Computed properties of SbB3N4 (P-4m2)

This crystal was derived from AlB3N4 (P-4m2; itself made from BN by substitution) by replacing Al by Sb.

Method
r2SCAN: meta-GGA DFT (our DFT code), gave the structure
HSE06: hybrid DFT (our DFT code), relaxed for itself
PBEsol: plane-wave DFT (our DFT code), relaxed for itself

Computing times, on virtual CPUs of a shared Intel Xeon server
Method | k-points | One run
r2SCAN (our DFT code) | 15×15×5 | 58 s on 1 CPU
r2SCAN (VASP) | 15×15×5 | not given
PBEsol (our DFT code) | 15×15×5 | 57 s on 1 CPU
mBEEF (VASP) | 15×15×5 | not given
r2SCAN+D3(BJ) (our DFT code) | 15×15×5 | 51 s on 1 CPU
HSE06 (our DFT code) | 14×14×5 | 82 s on 6 CPUs
RPA@r2SCAN (VASP) | n/a | not given
One run is the wall time to compute the 8-atom cell from scratch, at fixed geometry with those k-points, plus any analysis of its bands, orbitals and charges, which differs between methods. The RPA's time for a cell covers about twenty starts of its program, on the primitive cell and several k-meshes, which count as one run.

The cell's proportions changed by 22% as it relaxed. A machine-learned potential finds that this structure, once disturbed, distorts and gains at least 186 meV per atom. r2SCAN: This metal's phonons change too much with the k-mesh or smearing to give. HSE06 tends to make a metal's bands too wide and its moments too large, so a GGA is often nearer to measurement. The density of states is a broadened average over interpolated bands, and can be 20% or more from the value at the Fermi level itself.

Structure
The crystal is tetragonal (P-4m2). Its primitive cell in extended XYZ format, in Å:
8
Lattice="2.6362 0 0 0 2.6362 0 0 0 9.4384" pbc="T T T"
B 0 0 7.626
B 1.318 1.318 0
B 0 0 1.812
N 0 1.318 8.559
N 1.318 0 0.88
N 0 1.318 2.622
N 1.318 0 6.817
Sb 1.318 1.318 4.719

Properties
Formation energy (eV/atom): r2SCAN gives −0.389, HSE06 gives −0.290, PBEsol gives −0.465
Volume per atom (Å³): r2SCAN gives 8.20, HSE06 gives 8.08, PBEsol gives 8.15
Density of states at E_F (states/eV per atom): r2SCAN gives 0.16, HSE06 gives 0.11, PBEsol gives 0.18

It has no band gap in r2SCAN, and the states at the Fermi level are mainly N p. It has none in HSE06 either. In VASP, r2SCAN gives a formation energy of −0.433 eV/atom. The tight-binding model GFN1-xTB disagrees on the density of states at E_F, giving 0.45 states/eV per atom.

Stability
At 0 K, HSE06 finds it unstable against strain. The RPA's numerical error is about 5 meV per atom in a crystal with a clear gap and 15 in one without, or at times three times that, so it doesn't resolve smaller differences. In RPA@r2SCAN (VASP), at the r2SCAN geometry, this crystal's formation energy from the elements is −0.353 eV/atom.